AgVO2 (P41212)

The starting structure is that of LiAlO2 (P41212), with Al replaced by V, and Li replaced by Ag.

VASP relaxed the atoms and the lattice in PBE+U, with PBE PAW potentials (O, V_pv, Ag), a 520 eV cutoff, Gaussian smearing of 0.05 eV, U = 3.25 eV on V d and 4×4×3 k-points along the computed cell's own vectors. r2SCAN was run once at that geometry, with no U, from the same starting spins. The spins are collinear and spin–orbit coupling is left out, so no moment has an orbital part. An atom's moment is the part within a sphere round it, so the atoms' moments needn't add up to the cell's. In a test, such moments on V to Ni lay typically 0.2 to 0.4 μB from measured ordered moments. In a test, a search of spin orders like the one below ended with antiparallel spins for three in four known antiferromagnets, and with parallel ones for seven in eight ferromagnets.

Computing times, on virtual CPUs of a shared Intel Xeon server
Method | k-points | Work | Runs | Total CPU time
PBE+U (VASP) | 4×4×3 | 1 cell of 16 atoms, relaxed | 7 | 64 min
r2SCAN (VASP) | 4×4×3 | 1 cell of 16 atoms, fixed geometry | 1 | 15 min
A total includes any relaxation, mostly from another method's geometry, and further runs for band edges, spin states, other properties or references, whose cells and meshes can differ.

In a metal, r2SCAN tends to overstate moments. The PBE+U formation energy is against the pure elements, each relaxed by the same method but with no U on V. It includes the fitted corrections of Wang et al. (2021) that the Materials Project uses: −0.687 eV for each O and −1.700 eV for each V. In a test on known compounds, such values lay typically 0.05 eV per atom from measured enthalpies, and over 0.18 in one case of ten. It doesn't show whether the crystal is stable against other compounds.

The crystal is tetragonal, P41212 (No. 92), with a = 5.859 Å, c = 7.195 Å. These and the sites are of the conventional cell, and the computed one has 16 atoms.

Element | Site | Position | Spin moment in PBE+U (μB) | Spin moment in r2SCAN (μB)
O | 8b | 0.2776, 0.3525, 0.2100 | −0.02 | −0.02
V | 4a | 0.1749, 0.1749, 0 | 1.89 | 1.82
Ag | 4a | 0.7628, 0.7628, 0 | 0.01 | 0.02

Net spin moment of the 16-atom cell: PBE+U gives 7.96 μB, r2SCAN gives 7.79 μB
Formation energy: PBE+U gives −1.533 eV/atom
Volume: PBE+U gives 15.44 Å³ per atom

In PBE+U the state given has parallel spins, and no gap or one of under 0.1 eV. Its spins started with sizes of 3 μB on V. The crystal was first relaxed from a start with parallel spins, and two other patterns of signs were then tried at that geometry. The first state is the one given. The nearest other had antiparallel spins that don't cancel, with a net moment of 3.99 μB for this cell, and lay 8 meV per atom of V above it. So small a difference leaves the true order open. The relaxation kept the symmetry of the atoms and their starting spins. Any distortions of under 0.02 Å were then averaged out.